Relaxed structures: Si2GeSn

One point defect at a time was put into strained Si2GeSn: Si vacancy; Sn interstitial. The perfect cell has 32 atoms. Its lattice was held, and the atoms relaxed.

Si2GeSn (P-4m2), under +2% of biaxial strain in the (001) plane, relaxed in PBEsol (GPAW):
{"group": "P-4m2", "cell": {"a": 4.156, "c": 5.695}, "sites": [["Ge", "1b", 0.5, 0.5, 0], ["Si", "2g", 0, 0.5, 0.7678], ["Sn", "1d", 0, 0, 0.5]]}

A neutral Si vacancy in Si2GeSn (P-4m2), under +2% of biaxial strain in the (001) plane, 32-atom cell, relaxed in PBEsol (GPAW):
{"group": "Fmm2", "cell": {"a": 16.626, "b": 16.626, "c": 11.39}, "sites": [["Ge", "8c", 0, 0.1226, 0.8742], ["Ge", "8c", 0, 0.1246, 0.3901], ["Ge", "16e", 0.2496, 0.1236, 0.8727], ["Si", "4a", 0, 0, 0.9928], ["Si", "8b", 0.25, 0.25, 0.49], ["Si", "8c", 0, 0.2463, 0.9899], ["Si", "8d", 0.2436, 0, 0.4918], ["Si", "16e", 0.1225, 0.1223, 0.7545], ["Si", "16e", 0.1229, 0.1248, 0.2642], ["Sn", "8d", 0.1051, 0, 0.6094], ["Sn", "8d", 0.1275, 0, 0.1285], ["Sn", "16e", 0.124, 0.2496, 0.1258]]}

A neutral Sn interstitial in Si2GeSn (P-4m2), under +2% of biaxial strain in the (001) plane, 32-atom cell, relaxed in PBEsol (GPAW):
33
Lattice="-8.3128 0 5.6951 0 -8.3128 5.6951 0 8.3128 5.6951" pbc="T T T"
Si -2.078 -2.066 2.875
Si -2.078 -4.139 4.411
Si -6.279 0.05 4.418
Si -2.078 4.288 4.387
Sn -2.078 0.195 4.555
Ge -2.078 -6.207 5.744
Ge -6.197 -2.011 5.734
Ge -2.078 -2.162 5.843
Ge -2.078 2.442 5.923
Si -4.176 -2.05 7.077
Si -4.195 2.133 7.072
Sn -8.186 0.071 8.506
Sn -8.234 -4.139 8.606
Sn -4.178 -4.118 8.597
Sn -4.136 0.042 8.573
Sn -0.021 0.042 8.573
Sn -8.291 4.194 8.597
Sn -4.235 4.174 8.606
Si -6.19 0.05 10.113
Si -2.078 0.097 10.096
Si -6.207 -4.083 10.16
Si -6.262 4.23 10.16
Ge -6.237 -6.177 11.412
Ge -6.272 -2.011 11.429
Ge -2.078 -1.971 11.372
Ge -6.232 2.136 11.412
Si -8.303 -6.158 12.715
Si -4.167 -2.051 12.701
Si -4.166 2.155 12.715
Si -8.302 6.262 12.701
Si -8.293 -2.05 12.772
Si -8.274 2.133 12.767
Sn -4.283 0.071 14.201
